Relaxed structures: Pt2Si

The amount of Ga in Pt2Si was varied, by putting it in place of one Pt atom in cells of 48, 24 and 12 atoms. In each cell the atoms and the lattice relaxed.

Pt2Si (I4/mmm), relaxed in TM (VASP):
{"group": "I4/mmm", "cell": {"a": 3.933, "c": 5.919}, "sites": [["Pt", "4d", 0, 0.5, 0.25], ["Si", "2a", 0, 0, 0]]}

Ga substituting for Pt in Pt2Si (I4/mmm), 3.12% Ga, relaxed in r2SCAN (our DFT code):
{"group": "I-42m", "cell": {"a": 11.146, "c": 11.973}, "sites": [["Ga", "2b", 0, 0, 0.5], ["Pt", "2a", 0, 0, 0], ["Pt", "4c", 0, 0.5, 0], ["Pt", "4d", 0, 0.5, 0.25], ["Pt", "4e", 0, 0, 0.2512], ["Pt", "8f", 0, 0.2506, 0], ["Pt", "8g", 0, 0.2428, 0.5], ["Pt", "8i", 0.2475, 0.2475, 0.7473], ["Pt", "8i", 0.2493, 0.2493, 0.4995], ["Pt", "16j", 0.0012, 0.2506, 0.248], ["Si", "8i", 0.1248, 0.1248, 0.8756], ["Si", "8i", 0.1299, 0.1299, 0.3683], ["Si", "16j", 0.1229, 0.3738, 0.6239]]}

Ga substituting for Pt in Pt2Si (I4/mmm), 3.12% Ga, relaxed in PBEsol (our DFT code):
{"group": "I-42m", "cell": {"a": 11.11, "c": 11.935}, "sites": [["Ga", "2b", 0, 0, 0.5], ["Pt", "2a", 0, 0, 0], ["Pt", "4c", 0, 0.5, 0], ["Pt", "4d", 0, 0.5, 0.25], ["Pt", "4e", 0, 0, 0.2509], ["Pt", "8f", 0, 0.2506, 0], ["Pt", "8g", 0, 0.243, 0.5], ["Pt", "8i", 0.2475, 0.2475, 0.7472], ["Pt", "8i", 0.2493, 0.2493, 0.4995], ["Pt", "16j", 0.0012, 0.2506, 0.248], ["Si", "8i", 0.1248, 0.1248, 0.8756], ["Si", "8i", 0.1299, 0.1299, 0.3684], ["Si", "16j", 0.1228, 0.3738, 0.6239]]}

Ga substituting for Pt in Pt2Si (I4/mmm), 3.12% Ga, relaxed in r2SCAN+SOC (our DFT code):
{"group": "I-42m", "cell": {"a": 11.146, "c": 11.944}, "sites": [["Ga", "2b", 0, 0, 0.5], ["Pt", "2a", 0, 0, 0], ["Pt", "4c", 0, 0.5, 0], ["Pt", "4d", 0, 0.5, 0.25], ["Pt", "4e", 0, 0, 0.25], ["Pt", "8f", 0, 0.2507, 0], ["Pt", "8g", 0, 0.2428, 0.5], ["Pt", "8i", 0.2476, 0.2476, 0.7472], ["Pt", "8i", 0.2492, 0.2492, 0.4995], ["Pt", "16j", 0.0011, 0.2507, 0.2477], ["Si", "8i", 0.125, 0.125, 0.8758], ["Si", "8i", 0.1295, 0.1295, 0.3683], ["Si", "16j", 0.1226, 0.3737, 0.6238]]}

Ga substituting for Pt in Pt2Si (I4/mmm), 3.12% Ga, relaxed in HSE06 (our DFT code):
{"group": "I-42m", "cell": {"a": 11.102, "c": 11.988}, "sites": [["Ga", "2b", 0, 0, 0.5], ["Pt", "2a", 0, 0, 0], ["Pt", "4c", 0, 0.5, 0], ["Pt", "4d", 0, 0.5, 0.25], ["Pt", "4e", 0, 0, 0.2502], ["Pt", "8f", 0, 0.2507, 0], ["Pt", "8g", 0, 0.2423, 0.5], ["Pt", "8i", 0.2471, 0.2471, 0.7469], ["Pt", "8i", 0.2491, 0.2491, 0.4993], ["Pt", "16j", 0.0015, 0.2507, 0.2476], ["Si", "8i", 0.1248, 0.1248, 0.8759], ["Si", "8i", 0.1306, 0.1306, 0.3671], ["Si", "16j", 0.1226, 0.3737, 0.6239]]}

Ga substituting for Pt in Pt2Si (I4/mmm), 6.25% Ga, relaxed in r2SCAN (our DFT code):
{"group": "I-4m2", "cell": {"a": 7.891, "c": 11.971}, "sites": [["Ga", "2d", 0, 0.5, 0.75], ["Pt", "2a", 0, 0, 0], ["Pt", "2b", 0, 0, 0.5], ["Pt", "2c", 0, 0.5, 0.25], ["Pt", "4e", 0, 0, 0.2515], ["Pt", "4f", 0, 0.5, 0.5004], ["Pt", "8g", 0.2486, 0.2486, 0.5], ["Pt", "8h", 0.2441, 0.2559, 0.75], ["Si", "8i", 0, 0.2441, 0.8791], ["Si", "8i", 0, 0.2507, 0.3737]]}

Ga substituting for Pt in Pt2Si (I4/mmm), 6.25% Ga, relaxed in PBEsol (our DFT code):
{"group": "I-4m2", "cell": {"a": 7.864, "c": 11.941}, "sites": [["Ga", "2d", 0, 0.5, 0.75], ["Pt", "2a", 0, 0, 0], ["Pt", "2b", 0, 0, 0.5], ["Pt", "2c", 0, 0.5, 0.25], ["Pt", "4e", 0, 0, 0.2514], ["Pt", "4f", 0, 0.5, 0.5001], ["Pt", "8g", 0.2486, 0.2486, 0.5], ["Pt", "8h", 0.2444, 0.2556, 0.75], ["Si", "8i", 0, 0.2441, 0.8791], ["Si", "8i", 0, 0.2507, 0.3737]]}

Ga substituting for Pt in Pt2Si (I4/mmm), 6.25% Ga, relaxed in r2SCAN+SOC (our DFT code):
{"group": "I-4m2", "cell": {"a": 7.896, "c": 11.925}, "sites": [["Ga", "2d", 0, 0.5, 0.75], ["Pt", "2a", 0, 0, 0], ["Pt", "2b", 0, 0, 0.5], ["Pt", "2c", 0, 0.5, 0.25], ["Pt", "4e", 0, 0, 0.2515], ["Pt", "4f", 0, 0.5, 0.5002], ["Pt", "8g", 0.2486, 0.2486, 0.5], ["Pt", "8h", 0.2444, 0.2556, 0.75], ["Si", "8i", 0, 0.2444, 0.8789], ["Si", "8i", 0, 0.2509, 0.3736]]}

Ga substituting for Pt in Pt2Si (I4/mmm), 6.25% Ga, relaxed in HSE06 (our DFT code):
{"group": "I-4m2", "cell": {"a": 7.859, "c": 11.992}, "sites": [["Ga", "2d", 0, 0.5, 0.75], ["Pt", "2a", 0, 0, 0], ["Pt", "2b", 0, 0, 0.5], ["Pt", "2c", 0, 0.5, 0.25], ["Pt", "4e", 0, 0, 0.2517], ["Pt", "4f", 0, 0.5, 0.0007], ["Pt", "8g", 0.2486, 0.2486, 0.5], ["Pt", "8h", 0.2438, 0.2562, 0.75], ["Si", "8i", 0, 0.2432, 0.8799], ["Si", "8i", 0, 0.2505, 0.3737]]}

Ga substituting for Pt in Pt2Si (I4/mmm), 12.5% Ga, relaxed in r2SCAN (our DFT code):
{"group": "I-42m", "cell": {"a": 5.588, "c": 12.02}, "sites": [["Ga", "2b", 0, 0, 0.5], ["Pt", "2a", 0, 0, 0], ["Pt", "4c", 0, 0.5, 0], ["Pt", "4d", 0, 0.5, 0.25], ["Pt", "4e", 0, 0, 0.2604], ["Si", "8i", 0.238, 0.238, 0.872]]}

Ga substituting for Pt in Pt2Si (I4/mmm), 12.5% Ga, relaxed in PBEsol (our DFT code):
{"group": "I-42m", "cell": {"a": 5.551, "c": 12.082}, "sites": [["Ga", "2b", 0, 0, 0.5], ["Pt", "2a", 0, 0, 0], ["Pt", "4c", 0, 0.5, 0], ["Pt", "4d", 0, 0.5, 0.25], ["Pt", "4e", 0, 0, 0.2624], ["Si", "8i", 0.2358, 0.2358, 0.8714]]}

Ga substituting for Pt in Pt2Si (I4/mmm), 12.5% Ga, relaxed in AM05 (VASP):
{"group": "I-42m", "cell": {"a": 5.553, "c": 11.999}, "sites": [["Ga", "2b", 0, 0, 0.5], ["Pt", "2a", 0, 0, 0], ["Pt", "4c", 0, 0.5, 0], ["Pt", "4d", 0, 0.5, 0.25], ["Pt", "4e", 0, 0, 0.2607], ["Si", "8i", 0.2375, 0.2375, 0.8718]]}

Ga substituting for Pt in Pt2Si (I4/mmm), 12.5% Ga, relaxed in TM (VASP):
{"group": "I-42m", "cell": {"a": 5.584, "c": 11.884}, "sites": [["Ga", "2b", 0, 0, 0.5], ["Pt", "2a", 0, 0, 0], ["Pt", "4c", 0, 0.5, 0], ["Pt", "4d", 0, 0.5, 0.25], ["Pt", "4e", 0, 0, 0.2588], ["Si", "8i", 0.2397, 0.2397, 0.8725]]}

Ga substituting for Pt in Pt2Si (I4/mmm), 12.5% Ga, relaxed in r2SCAN+SOC (our DFT code):
{"group": "I-42m", "cell": {"a": 5.575, "c": 12.054}, "sites": [["Ga", "2b", 0, 0, 0.5], ["Pt", "2a", 0, 0, 0], ["Pt", "4c", 0, 0.5, 0], ["Pt", "4d", 0, 0.5, 0.25], ["Pt", "4e", 0, 0, 0.261], ["Si", "8i", 0.2373, 0.2373, 0.8718]]}

Ga substituting for Pt in Pt2Si (I4/mmm), 12.5% Ga, relaxed in HSE06 (our DFT code):
{"group": "I-42m", "cell": {"a": 5.531, "c": 12.239}, "sites": [["Ga", "2b", 0, 0, 0.5], ["Pt", "2a", 0, 0, 0], ["Pt", "4c", 0, 0.5, 0], ["Pt", "4d", 0, 0.5, 0.25], ["Pt", "4e", 0, 0, 0.2665], ["Si", "8i", 0.2307, 0.2307, 0.8698]]}

Ga substituting for Pt in Pt2Si (I4/mmm), 12.5% Ga, relaxed in HISS (our DFT code):
{"group": "I-42m", "cell": {"a": 5.51, "c": 12.192}, "sites": [["Ga", "2b", 0, 0, 0.5], ["Pt", "2a", 0, 0, 0], ["Pt", "4c", 0, 0.5, 0], ["Pt", "4d", 0, 0.5, 0.25], ["Pt", "4e", 0, 0, 0.2667], ["Si", "8i", 0.2304, 0.2304, 0.8697]]}

Ga substituting for Pt in Pt2Si (I4/mmm), 12.5% Ga, relaxed in LDA (SIESTA):
{"group": "I-42m", "cell": {"a": 5.509, "c": 12.078}, "sites": [["Ga", "2b", 0, 0, 0.5], ["Pt", "2a", 0, 0, 0], ["Pt", "4c", 0, 0.5, 0], ["Pt", "4d", 0, 0.5, 0.25], ["Pt", "4e", 0, 0, 0.2638], ["Si", "8i", 0.2345, 0.2345, 0.8713]]}
